Relaxed structures: RbOH

Shear strain was applied to RbOH between [010] and [001]. The strain is the decrease of the right angle between them, in hundredths of a radian. Only the atoms relaxed in the strained cells.

RbOH (Cmcm), unstable to distortion according to a learned potential, relaxed in r2SCAN (our DFT code):
{"group": "Cmcm", "cell": {"a": 4.16, "b": 11.72, "c": 4.154}, "sites": [["H", "4c", 0, 0.4619, 0.25], ["O", "4c", 0, 0.3797, 0.25], ["Rb", "4c", 0, 0.1462, 0.25]]}

RbOH (Cmcm), unstable to distortion according to a learned potential, relaxed in PBE (our DFT code):
{"group": "Cmcm", "cell": {"a": 4.218, "b": 12.6, "c": 4.222}, "sites": [["H", "4c", 0, 0.4485, 0.75], ["O", "4c", 0, 0.3714, 0.75], ["Rb", "4c", 0, 0.1514, 0.75]]}

RbOH (Cmcm), unstable to distortion according to a learned potential, relaxed in TPSS (VASP) (doubtful: it relaxed to a cell whose proportions differ from the given one's by over 8%):
{"group": "Cmcm", "cell": {"a": 4.209, "b": 12.908, "c": 4.217}, "sites": [["H", "4c", 0, 0.4434, 0.75], ["O", "4c", 0, 0.3681, 0.75], ["Rb", "4c", 0, 0.1539, 0.75]]}

RbOH (Cmcm), unstable to distortion according to a learned potential, relaxed in LDA (SIESTA):
{"group": "Cmcm", "cell": {"a": 4.084, "b": 10.915, "c": 3.926}, "sites": [["H", "4c", 0, 0.4769, 0.25], ["O", "4c", 0, 0.3864, 0.25], ["Rb", "4c", 0, 0.1446, 0.25]]}

RbOH (Cmcm), +1.5% shear strain between [010] and [001], relaxed in r2SCAN (our DFT code):
{"group": "C2/m", "cell": {"a": 11.715, "b": 4.161, "c": 4.154, "beta": 90.86}, "sites": [["H", "4i", 0.038, 0.5, 0.7436], ["O", "4i", 0.1202, 0.5, 0.7472], ["Rb", "4i", 0.1462, 0, 0.2479]]}

RbOH (Cmcm), +1.5% shear strain between [010] and [001], relaxed in PBE (our DFT code):
{"group": "C2/m", "cell": {"a": 12.6, "b": 4.218, "c": 4.223, "beta": 90.86}, "sites": [["H", "4i", 0.0515, 0, 0.7417], ["O", "4i", 0.1286, 0, 0.7452], ["Rb", "4i", 0.1514, 0.5, 0.2463]]}

RbOH (Cmcm), +1.5% shear strain between [010] and [001], relaxed in TPSS (VASP) (doubtful: it relaxed to a cell whose proportions differ from the given one's by over 8%):
{"group": "C2/m", "cell": {"a": 12.924, "b": 4.209, "c": 4.217, "beta": 90.86}, "sites": [["H", "4i", 0.0569, 0, 0.7416], ["O", "4i", 0.1321, 0, 0.7457], ["Rb", "4i", 0.154, 0.5, 0.2463]]}

RbOH (Cmcm), +1.5% shear strain between [010] and [001], relaxed in LDA (SIESTA):
{"group": "C2/m", "cell": {"a": 10.917, "b": 4.083, "c": 3.925, "beta": 90.86}, "sites": [["H", "4i", 0.0231, 0.5, 0.7396], ["O", "4i", 0.1136, 0.5, 0.7443], ["Rb", "4i", 0.1447, 0, 0.2458]]}

RbOH (Cmcm), +3% shear strain between [010] and [001], relaxed in r2SCAN (our DFT code):
{"group": "C2/m", "cell": {"a": 11.716, "b": 4.161, "c": 4.154, "beta": 91.72}, "sites": [["H", "4i", 0.0381, 0.5, 0.7373], ["O", "4i", 0.1203, 0.5, 0.7443], ["Rb", "4i", 0.1462, 0, 0.2454]]}

RbOH (Cmcm), +3% shear strain between [010] and [001], relaxed in PBE (our DFT code):
{"group": "C2/m", "cell": {"a": 12.601, "b": 4.218, "c": 4.223, "beta": 91.72}, "sites": [["H", "4i", 0.0515, 0, 0.733], ["O", "4i", 0.1286, 0, 0.7396], ["Rb", "4i", 0.1513, 0.5, 0.2421]]}

RbOH (Cmcm), +3% shear strain between [010] and [001], relaxed in TPSS (VASP) (doubtful: it relaxed to a cell whose proportions differ from the given one's by over 8%):
{"group": "C2/m", "cell": {"a": 12.925, "b": 4.209, "c": 4.217, "beta": 91.72}, "sites": [["H", "4i", 0.0567, 0, 0.7339], ["O", "4i", 0.1319, 0, 0.7397], ["Rb", "4i", 0.154, 0.5, 0.2423]]}

RbOH (Cmcm), +3% shear strain between [010] and [001], relaxed in LDA (SIESTA):
{"group": "C2/m", "cell": {"a": 10.918, "b": 4.083, "c": 3.926, "beta": 91.72}, "sites": [["H", "4i", 0.023, 0.5, 0.7312], ["O", "4i", 0.1136, 0.5, 0.74], ["Rb", "4i", 0.1446, 0, 0.2425]]}

RbOH (Cmcm), +4.5% shear strain between [010] and [001], relaxed in r2SCAN (our DFT code):
{"group": "C2/m", "cell": {"a": 11.717, "b": 4.161, "c": 4.154, "beta": 92.58}, "sites": [["H", "4i", 0.0381, 0.5, 0.7318], ["O", "4i", 0.1203, 0.5, 0.7421], ["Rb", "4i", 0.1462, 0, 0.2435]]}

RbOH (Cmcm), +4.5% shear strain between [010] and [001], relaxed in PBE (our DFT code):
{"group": "C2/m", "cell": {"a": 12.603, "b": 4.218, "c": 4.224, "beta": 92.58}, "sites": [["H", "4i", 0.0515, 0, 0.7259], ["O", "4i", 0.1286, 0, 0.7355], ["Rb", "4i", 0.1514, 0.5, 0.2391]]}

RbOH (Cmcm), +4.5% shear strain between [010] and [001], relaxed in TPSS (VASP) (doubtful: it relaxed to a cell whose proportions differ from the given one's by over 8%):
{"group": "C2/m", "cell": {"a": 12.927, "b": 4.209, "c": 4.218, "beta": 92.58}, "sites": [["H", "4i", 0.0566, 0, 0.7261], ["O", "4i", 0.1319, 0, 0.7353], ["Rb", "4i", 0.154, 0.5, 0.2388]]}

RbOH (Cmcm), +4.5% shear strain between [010] and [001], relaxed in LDA (SIESTA):
{"group": "C2/m", "cell": {"a": 10.92, "b": 4.083, "c": 3.926, "beta": 92.58}, "sites": [["H", "4i", 0.023, 0.5, 0.7255], ["O", "4i", 0.1136, 0.5, 0.7379], ["Rb", "4i", 0.1445, 0, 0.2408]]}
